Relaxed structures: Ti2GaC

In Ti2GaC, one C atom in 7 was replaced by B, N or Si. All runs used one cell of 28 atoms, in which the atoms and the lattice relaxed.

B substituting for C in Ti2GaC (R3m), 1 in 7, relaxed in r2SCAN:
{"group": "R3", "cell": {"a": 8.128, "c": 20.241}, "sites": [["B", "3a", 0, 0, 0.5325], ["C", "9b", 0.0466, 0.8097, 0.1978], ["C", "9b", 0.143, 0.4298, 0.5309], ["Ga", "3a", 0, 0, 0.6987], ["Ga", "9b", 0.0476, 0.8118, 0.3658], ["Ga", "9b", 0.1432, 0.4301, 0.699], ["Ti", "3a", 0, 0, 0.1428], ["Ti", "3a", 0, 0, 0.9221], ["Ti", "9b", 0.0468, 0.8091, 0.8091], ["Ti", "9b", 0.0494, 0.8038, 0.5899], ["Ti", "9b", 0.1392, 0.4237, 0.1419], ["Ti", "9b", 0.1426, 0.4286, 0.9223]]}

B substituting for C in Ti2GaC (R3m), 1 in 7, relaxed in PBEsol:
{"group": "R3", "cell": {"a": 8.069, "c": 20.115}, "sites": [["B", "3a", 0, 0, 0.9612], ["C", "9b", 0.0467, 0.8096, 0.6266], ["C", "9b", 0.143, 0.4298, 0.9596], ["Ga", "3a", 0, 0, 0.1272], ["Ga", "9b", 0.0474, 0.8119, 0.7945], ["Ga", "9b", 0.1433, 0.4301, 0.1276], ["Ti", "3a", 0, 0, 0.3506], ["Ti", "3a", 0, 0, 0.5713], ["Ti", "9b", 0.0468, 0.8091, 0.2376], ["Ti", "9b", 0.0495, 0.8034, 0.0185], ["Ti", "9b", 0.1388, 0.4232, 0.5704], ["Ti", "9b", 0.1425, 0.4287, 0.3508]]}

B substituting for C in Ti2GaC (R3m), 1 in 7, relaxed in HSE06:
{"group": "R3", "cell": {"a": 8.09, "c": 20.267}, "sites": [["B", "3a", 0, 0, 0.0389], ["C", "9b", 0.0465, 0.2369, 0.7071], ["C", "9b", 0.143, 0.7134, 0.0402], ["Ga", "3a", 0, 0, 0.8729], ["Ga", "9b", 0.0468, 0.2373, 0.5392], ["Ga", "9b", 0.145, 0.7145, 0.8724], ["Ti", "3a", 0, 0, 0.428], ["Ti", "3a", 0, 0, 0.6498], ["Ti", "9b", 0.0475, 0.2379, 0.3163], ["Ti", "9b", 0.0488, 0.2432, 0.0956], ["Ti", "9b", 0.1368, 0.7161, 0.6487], ["Ti", "9b", 0.1427, 0.7136, 0.4283]]}

N substituting for C in Ti2GaC (R3m), 1 in 7, relaxed in r2SCAN:
{"group": "R3", "cell": {"a": 8.074, "c": 20.13}, "sites": [["C", "9b", 0.0483, 0.8092, 0.3408], ["C", "9b", 0.1427, 0.4276, 0.6742], ["Ga", "3a", 0, 0, 0.8419], ["Ga", "9b", 0.0468, 0.8084, 0.5087], ["Ga", "9b", 0.142, 0.4281, 0.842], ["N", "3a", 0, 0, 0.6737], ["Ti", "3a", 0, 0, 0.0656], ["Ti", "3a", 0, 0, 0.285], ["Ti", "9b", 0.047, 0.8113, 0.7318], ["Ti", "9b", 0.0483, 0.8101, 0.9518], ["Ti", "9b", 0.1432, 0.4286, 0.0655], ["Ti", "9b", 0.1437, 0.4298, 0.2854]]}

N substituting for C in Ti2GaC (R3m), 1 in 7, relaxed in PBEsol:
{"group": "R3", "cell": {"a": 8.017, "c": 20.005}, "sites": [["C", "9b", 0.0482, 0.8093, 0.3409], ["C", "9b", 0.1428, 0.4278, 0.6743], ["Ga", "3a", 0, 0, 0.8419], ["Ga", "9b", 0.0469, 0.8084, 0.5087], ["Ga", "9b", 0.1419, 0.428, 0.842], ["N", "3a", 0, 0, 0.674], ["Ti", "3a", 0, 0, 0.0655], ["Ti", "3a", 0, 0, 0.2849], ["Ti", "9b", 0.047, 0.8114, 0.7317], ["Ti", "9b", 0.0482, 0.8101, 0.9517], ["Ti", "9b", 0.1433, 0.4287, 0.0654], ["Ti", "9b", 0.1439, 0.43, 0.2854]]}

N substituting for C in Ti2GaC (R3m), 1 in 7, relaxed in HSE06:
{"group": "R3", "cell": {"a": 8.037, "c": 20.135}, "sites": [["C", "9b", 0.0485, 0.2391, 0.9925], ["C", "9b", 0.1426, 0.715, 0.3259], ["Ga", "3a", 0, 0, 0.1583], ["Ga", "9b", 0.0472, 0.2383, 0.8248], ["Ga", "9b", 0.1419, 0.7134, 0.1581], ["N", "3a", 0, 0, 0.3262], ["Ti", "3a", 0, 0, 0.7144], ["Ti", "3a", 0, 0, 0.935], ["Ti", "9b", 0.0473, 0.237, 0.3806], ["Ti", "9b", 0.0479, 0.238, 0.6017], ["Ti", "9b", 0.1434, 0.7149, 0.7144], ["Ti", "9b", 0.1446, 0.7137, 0.9353]]}

Si substituting for C in Ti2GaC (R3m), 1 in 7, relaxed in r2SCAN:
{"group": "R3", "cell": {"a": 8.263, "c": 20.119}, "sites": [["C", "9b", 0.043, 0.8087, 0.3402], ["C", "9b", 0.1443, 0.432, 0.6714], ["Ga", "3a", 0, 0, 0.8388], ["Ga", "9b", 0.0447, 0.8196, 0.5097], ["Ga", "9b", 0.1421, 0.4478, 0.8414], ["Si", "3a", 0, 0, 0.6863], ["Ti", "3a", 0, 0, 0.0625], ["Ti", "3a", 0, 0, 0.2861], ["Ti", "9b", 0.0473, 0.8091, 0.9498], ["Ti", "9b", 0.0554, 0.6101, 0.4034], ["Ti", "9b", 0.1309, 0.412, 0.2836], ["Ti", "9b", 0.1413, 0.4295, 0.0646]]}

Si substituting for C in Ti2GaC (R3m), 1 in 7, relaxed in PBEsol:
{"group": "R3", "cell": {"a": 8.2, "c": 19.998}, "sites": [["C", "9b", 0.0429, 0.8088, 0.3404], ["C", "9b", 0.1442, 0.4321, 0.6719], ["Ga", "3a", 0, 0, 0.8387], ["Ga", "9b", 0.0448, 0.8187, 0.5098], ["Ga", "9b", 0.1438, 0.4445, 0.8415], ["Si", "3a", 0, 0, 0.6851], ["Ti", "3a", 0, 0, 0.0627], ["Ti", "3a", 0, 0, 0.2861], ["Ti", "9b", 0.0472, 0.8091, 0.9499], ["Ti", "9b", 0.0562, 0.7791, 0.7366], ["Ti", "9b", 0.1296, 0.4105, 0.2832], ["Ti", "9b", 0.1408, 0.4294, 0.0647]]}

Si substituting for C in Ti2GaC (R3m), 1 in 7, relaxed in r2SCAN+SOC:
{"group": "R3", "cell": {"a": 8.263, "c": 20.121}, "sites": [["C", "9b", 0.0456, 0.2347, 0.9952], ["C", "9b", 0.1421, 0.7097, 0.3265], ["Ga", "3a", 0, 0, 0.1611], ["Ga", "9b", 0.0282, 0.2192, 0.8252], ["Ga", "9b", 0.1528, 0.7114, 0.1569], ["Si", "3a", 0, 0, 0.3139], ["Ti", "3a", 0, 0, 0.7138], ["Ti", "3a", 0, 0, 0.9375], ["Ti", "9b", 0.0453, 0.2372, 0.602], ["Ti", "9b", 0.0523, 0.2548, 0.3831], ["Ti", "9b", 0.1122, 0.7231, 0.9299], ["Ti", "9b", 0.1425, 0.714, 0.7168]]}

Si substituting for C in Ti2GaC (R3m), 1 in 7, relaxed in HSE06:
{"group": "R3", "cell": {"a": 8.215, "c": 20.211}, "sites": [["C", "9b", 0.0453, 0.2349, 0.7086], ["C", "9b", 0.1425, 0.7104, 0.0406], ["Ga", "3a", 0, 0, 0.8751], ["Ga", "9b", 0.0392, 0.2271, 0.5394], ["Ga", "9b", 0.1495, 0.7125, 0.8715], ["Si", "3a", 0, 0, 0.0322], ["Ti", "3a", 0, 0, 0.4274], ["Ti", "3a", 0, 0, 0.6512], ["Ti", "9b", 0.0458, 0.2371, 0.3164], ["Ti", "9b", 0.0527, 0.2582, 0.0976], ["Ti", "9b", 0.1152, 0.722, 0.6456], ["Ti", "9b", 0.1432, 0.7135, 0.4295]]}
